Relaxed structures: WP

The outermost plane of P on both faces of a (100) film of WP was replaced by C, N or Sb. The film has 12 atoms in its cell. They relaxed, at the in-plane lattice that an earlier step gave it.

A (100) film of WP, about 9 Å thick, relaxed in PBE (Quantum ESPRESSO):
12
Lattice="3.2694 0 0 0 6.2506 0 0 0 20.8771" pbc="T T F"
P 2.452 3.539 6.691
W 2.452 1.229 7.655
W 0.817 5.141 7.676
P 0.817 2.779 8.561
P 2.452 5.831 9.427
W 2.452 1.951 10.392
W 0.817 4.3 10.485
P 0.817 0.419 11.451
P 2.452 3.471 12.316
W 2.452 1.11 13.201
W 0.817 5.021 13.222
P 0.817 2.712 14.186

A (100) film of WP, about 9 Å thick, with C for the outermost P, relaxed in PBE (Quantum ESPRESSO):
12
Lattice="3.2694 0 0 0 6.2506 0 0 0 20.4946" pbc="T T F"
C 2.452 3.526 7.02
W 2.452 1.365 7.46
W 0.817 5.065 7.468
P 0.817 2.842 8.352
P 2.452 5.824 9.169
W 2.452 1.951 10.154
W 0.817 4.3 10.34
P 0.817 0.426 11.326
P 2.452 3.409 12.143
W 2.452 1.186 13.027
W 0.817 4.886 13.035
C 0.817 2.724 13.475

A (100) film of WP, about 9 Å thick, with N for the outermost P, relaxed in PBE (Quantum ESPRESSO):
12
Lattice="3.2694 0 0 0 6.2506 0 0 0 20.4946" pbc="T T F"
N 2.452 5.4 6.416
W 0.817 5.14 7.412
W 2.452 1.069 7.501
P 0.817 2.769 8.287
P 2.452 5.848 9.343
W 2.452 1.954 10.176
W 0.817 4.297 10.319
P 0.817 0.403 11.152
P 2.452 3.482 12.207
W 0.817 5.182 12.994
W 2.452 1.11 13.083
N 0.817 0.85 14.079

A (100) film of WP, about 9 Å thick, with Sb for the outermost P, relaxed in PBE (Quantum ESPRESSO):
12
Lattice="3.2694 0 0 0 6.2506 0 0 0 20.4946" pbc="T T F"
Sb 2.452 3.536 5.729
W 2.452 1.157 7.433
W 0.817 5.225 7.489
P 0.817 2.819 8.342
P 2.452 5.809 9.239
W 2.452 1.974 10.138
W 0.817 4.277 10.357
P 0.817 0.441 11.256
P 2.452 3.432 12.153
W 2.452 1.025 13.005
W 0.817 5.093 13.061
Sb 0.817 2.714 14.765
